Relaxed structures: NaHClBr

Films of NaHClBr with (010) faces were cut to different thicknesses. Each has the bulk's composition, and bare surfaces. Indices refer to the conventional cell of the ordered crystal (Cm). On the hexagonal axes of the simpler crystal in which Cl and Br aren't told apart, (010) is of the type {11-20}. The in-plane lattice was held at the bulk's, and all atoms relaxed.

NaHClBr (Cm), relaxed in PBEsol (GPAW):
{"group": "Cm", "cell": {"a": 7.579, "b": 4.382, "c": 6.597, "beta": 112.67}, "sites": [["Br", "2a", 0.411, 0, 0.228], ["Cl", "2a", 0.0888, 0.5, 0.7653], ["H", "2a", 0.0084, 0.5, 0.5226], ["Na", "2a", 0.4983, 0.5, 0.9919]]}

NaHClBr (Cm), relaxed in HSE06 (VASP):
{"group": "Cm", "cell": {"a": 7.835, "b": 4.518, "c": 6.763, "beta": 112.8}, "sites": [["Br", "2a", 0.4046, 0, 0.2103], ["Cl", "2a", 0.0846, 0.5, 0.7512], ["H", "2a", 0.0119, 0.5, 0.5329], ["Na", "2a", 0.0055, 0, 0.0134]]}

The (010) surface of NaHClBr (Cm), 4.4 Å film, relaxed in r2SCAN (VASP):
8
Lattice="6.6632 0.0336 0 -2.9171 6.9838 0 0 0 15.1913" pbc="T T F"
Br 4.723 0.955 6.256
Cl -0.92 6.102 6.319
H 0.282 6.889 6.355
Na -1.415 3.518 7.184
Na 0.043 0.026 8.007
H 1.74 3.397 8.836
Cl 0.538 2.611 8.872
Br 3.264 4.447 8.935

The (010) surface of NaHClBr (Cm), 4.4 Å film, relaxed in PBEsol (GPAW):
8
Lattice="6.5979 0.0006 0 -2.9232 6.993 0 0 0 15.1913" pbc="T T F"
Br 4.68 0.913 6.18
Cl -0.964 6.093 6.341
H 0.279 6.912 6.34
Na -1.439 3.519 7.181
Na 0.023 0.023 8.011
Cl 0.498 2.597 8.851
H 1.74 3.416 8.851
Br 3.219 4.409 9.011

The (010) surface of NaHClBr (Cm), 4.4 Å film, relaxed in HSE06 (VASP):
8
Lattice="6.7644 -0.0205 0 -3.0194 7.2283 0 0 0 15.1913" pbc="T T F"
Cl -0.905 6.238 6.239
Br 4.742 1.071 6.317
H 0.201 7.063 6.34
Na -1.474 3.621 7.376
Na 0.036 0.007 7.815
H 1.711 3.448 8.852
Br 3.233 4.685 8.875
Cl 0.605 2.624 8.952

The (010) surface of NaHClBr (Cm), 6.6 Å film, relaxed in r2SCAN (VASP):
12
Lattice="6.6632 0.0336 0 -2.9171 6.9838 0 0 0 17.3826" pbc="T T F"
Br 4.901 0.754 6.405
Cl -0.97 6.258 6.637
H 0.304 6.877 6.576
Na -1.444 3.506 6.676
Na 6.599 0.102 8.691
Cl 0.385 2.858 8.691
H 1.683 3.461 8.691
Br 3.338 4.229 8.691
Na -1.444 3.506 10.707
Cl -0.97 6.258 10.745
H 0.304 6.877 10.807
Br 4.901 0.754 10.977

The (010) surface of NaHClBr (Cm), 6.6 Å film, relaxed in PBEsol (GPAW):
12
Lattice="6.5979 0.0006 0 -2.9232 6.993 0 0 0 17.3826" pbc="T T F"
Br 4.833 0.715 6.385
H 0.284 6.902 6.544
Cl -1.036 6.252 6.599
Na -1.426 3.51 6.656
Na -0.027 0.064 8.691
Cl 0.335 2.844 8.691
H 1.685 3.459 8.691
Br 3.289 4.194 8.691
Na -1.426 3.51 10.727
Cl -1.036 6.252 10.784
H 0.284 6.902 10.839
Br 4.833 0.715 10.997

The (010) surface of NaHClBr (Cm), 6.6 Å film, relaxed in HSE06 (VASP):
12
Lattice="6.7644 -0.0205 0 -3.0194 7.2283 0 0 0 17.3826" pbc="T T F"
Br 4.989 0.82 6.37
Cl -1.013 6.436 6.486
H 0.202 7.049 6.461
Na -1.479 3.598 6.667
Na 6.493 0.037 8.691
Cl 0.452 2.954 8.691
H 1.702 3.55 8.691
Br 3.437 4.382 8.691
Na -1.479 3.598 10.715
Cl -1.013 6.436 10.897
H 0.202 7.049 10.922
Br 4.989 0.82 11.012

The (010) surface of NaHClBr (Cm), 8.8 Å film, relaxed in r2SCAN (VASP):
16
Lattice="6.6632 0.0336 0 -2.9171 6.9838 0 0 0 19.5739" pbc="T T F"
Br 4.912 0.784 6.294
H 0.348 6.903 6.542
Cl -0.915 6.244 6.651
Na -1.403 3.499 6.804
Na 6.603 0.067 8.499
H 1.66 3.433 8.818
Br 3.355 4.19 8.784
Cl 0.36 2.856 8.87
Cl -1.098 6.348 10.704
Br 4.814 0.698 10.79
H 0.201 6.925 10.756
Na 5.144 3.559 11.074
Na 0.055 0.007 12.77
Cl 0.543 2.752 12.923
H 1.806 3.411 13.032
Br 3.453 4.276 13.28

The (010) surface of NaHClBr (Cm), 8.8 Å film, relaxed in PBEsol (GPAW):
16
Lattice="6.5979 0.0006 0 -2.9232 6.993 0 0 0 19.5739" pbc="T T F"
Br 4.838 0.745 6.257
Cl -0.988 6.224 6.55
H 0.322 6.91 6.472
Na -1.409 3.5 6.805
Na -0.015 0.043 8.457
H 1.668 3.444 8.819
Br 3.302 4.17 8.815
Cl 0.318 2.847 8.865
Cl -1.143 6.343 10.709
Br 4.764 0.673 10.759
H 0.206 6.94 10.755
Na -1.476 3.539 11.117
Na 0.053 0.004 12.769
Cl 0.474 2.727 13.024
H 1.783 3.413 13.102
Br 3.377 4.241 13.317

The (010) surface of NaHClBr (Cm), 8.8 Å film, relaxed in HSE06 (VASP):
16
Lattice="6.7644 -0.0205 0 -3.0194 7.2283 0 0 0 19.5739" pbc="T T F"
Br 4.974 0.834 6.268
Cl -0.999 6.422 6.44
H 0.209 7.066 6.409
Na -1.446 3.574 6.801
Na 6.606 -0.009 8.428
H 1.673 3.534 8.794
Br 3.465 4.355 8.769
Cl 0.431 2.96 8.863
Cl -1.078 6.574 10.711
Br 4.975 0.741 10.804
H 0.164 7.148 10.779
Na 5.096 3.605 11.146
Na -2.956 7.188 12.773
Cl 0.511 2.808 13.134
H 1.719 3.452 13.164
Br 3.464 4.448 13.305
